Relaxed structures: Sc2PCl2Br

In Sc2PCl2Br, every Sc atom was replaced by Al or Lu. Each began in the structure of Sc2PCl2Br, and the atoms and the lattice relaxed within its symmetry.

Lu2PCl2Br (P2/m), held on the lattice of Sc2PCl2Br, relaxed in PBE+D3(BJ):
{"group": "P2/m", "cell": {"a": 6.053, "b": 4.102, "c": 13.197, "beta": 93.44}, "sites": [["Br", "2n", 0.375, 0.5, 0.3213], ["Cl", "2m", 0.2531, 0, 0.5442], ["Cl", "2n", 0.2519, 0.5, 0.0554], ["Lu", "2m", 0.088, 0, 0.3531], ["Lu", "2n", 0.3513, 0.5, 0.87], ["P", "2m", 0.1358, 0, 0.8109]]}
